Relaxed structures: SiSe2

One point defect at a time was put into SiSe2: Si vacancy; Se vacancy; Si-on-Se antisite. The perfect cell has 36 atoms. Its lattice was held, and the atoms relaxed.

A neutral Se vacancy in SiSe2 (Ibam), 36-atom cell, relaxed in r2SCAN+D3(BJ) (VASP) (doubtful):
35
Lattice="8.9119 4.8347 2.9194 8.9119 -4.8347 -2.9194 0 9.6693 -5.8388" pbc="T T T"
Si 8.762 4.765 -7.567
Se 10.205 3.766 -6.056
Se 7.683 6.08 -5.996
Se 4.63 8.492 -5.876
Se 13.501 5.919 -5.82
Se 16.291 8.221 -5.842
Se 10.598 8.49 -5.791
Si 8.975 4.916 -4.475
Si 14.857 4.781 -4.385
Si 2.999 4.856 -4.368
Si 5.914 9.643 -4.384
Si 11.907 9.701 -4.372
Se 4.727 1.206 -2.952
Se 16.161 5.994 -2.955
Se 7.264 -1.207 -2.906
Se 10.596 1.202 -2.917
Se 1.699 3.633 -2.95
Se 13.606 3.594 -2.897
Se 7.73 3.743 -2.92
Se 4.257 6.025 -2.871
Se 10.246 6.06 -2.921
Se 7.224 8.446 -2.949
Se 13.213 8.528 -2.917
Se 10.628 10.891 -2.905
Si 5.963 0.002 -1.466
Si 11.853 -0.013 -1.452
Si 2.945 4.812 -1.452
Si 14.905 4.81 -1.472
Si 8.979 4.913 -1.365
Se 7.21 1.193 0.021
Se 13.161 1.208 -0.032
Se 4.144 3.54 0.014
Se 10.229 3.787 0.218
Se 7.667 6.059 0.153
Si 8.766 4.766 1.727
